FeNi9Pd2 (P4/mmm)

This crystal was modelled from FePt9Cu2 (P4/mmm) by replacing Pt by Ni, then replacing Cu by Pd.

r2SCAN: meta-GGA DFT (VASP), gave the structure
PBEsol: plane-wave DFT (VASP), relaxed for itself
PET-OMat-S: machine-learned potential, relaxed for itself
TM: meta-GGA DFT (VASP), at the r2SCAN geometry

Computing times, on virtual CPUs of a shared AMD EPYC server
Method | k-points | One run
r2SCAN (VASP) | 9×9×3 | 6.2 min on 16 CPUs
PBEsol (VASP) | 9×9×3 | 2.9 min on 8 CPUs
r2SCAN+rVV10 (VASP) | 9×9×3 | 12 min on 12 CPUs
TM (VASP) | 9×9×3 | 37 min on 12 CPUs
PET-OMat-S | n/a | under 1 s on 1 CPU
One run is the wall time to compute the 12-atom cell from scratch, at fixed geometry with those k-points, plus any analysis of its bands, orbitals and charges, which differs between methods.

r2SCAN tends to overstate a metal's moments. Optical values are for the mean permittivity over polarisations, from direct transitions, broadened by 0.1 eV or more, and lack excitons, local fields and phonons. They have a k-mesh of their own (12×12×4), which can leave them a few per cent off. Free electrons have Gaussian fillings of 0.2 eV here, and an assumed damping of 0.1 eV. In tests on known metals, the reflectance of orange or red light was typically 5 points off, but up to 30 in coloured ones such as copper and gold. In tests on known crystals, the index and extinction at 193 nm were typically 0.1 off, and at times 0.6. TM is Tao and Mo's meta-GGA, which comes from an expansion of the density matrix. The density of states is a broadened average over interpolated bands, and can be 20% or more from the value at the Fermi level itself. The spins were started parallel, and another order may lie lower.

Tetragonal, P4/mmm (No. 123), with a = 3.580 Å, c = 10.738 Å
Fe 1a (0, 0, 0)
Pd 2g (0, 0, 0.3318)
Ni 1c (1/2, 1/2, 0), 2e (0, 1/2, 1/2), 2h (1/2, 1/2, 0.3274), 4i (0, 1/2, 0.1579)

Property | Method and value
Formation energy (eV/atom) | r2SCAN gives −0.023, PBEsol gives −0.008, PET-OMat-S gives −0.013
Spin moment per atom (μB) | r2SCAN gives 0.86, PBEsol gives 0.76, TM gives 0.79
Volume per atom (Å³) | r2SCAN gives 11.47, PBEsol gives 11.22, PET-OMat-S gives 11.67
Reflectance at 589 nm (%) | r2SCAN gives 71.5, PBEsol gives 71.8
Refractive index at 589 nm | r2SCAN gives 2.32, PBEsol gives 2.23
Extinction coefficient at 193 nm | r2SCAN gives 1.81, PBEsol gives 1.89
Bulk modulus (GPa) | PET-OMat-S gives 188
Density of states within 0.4 eV of E_F (states/eV per atom) | r2SCAN gives 0.94, PBEsol gives 1.24, TM gives 1.07

It has no band gap in r2SCAN, and the states at the Fermi level are mainly Ni d.

At 0 K, PET-OMat-S finds no imaginary vibration in a supercell of 48 atoms.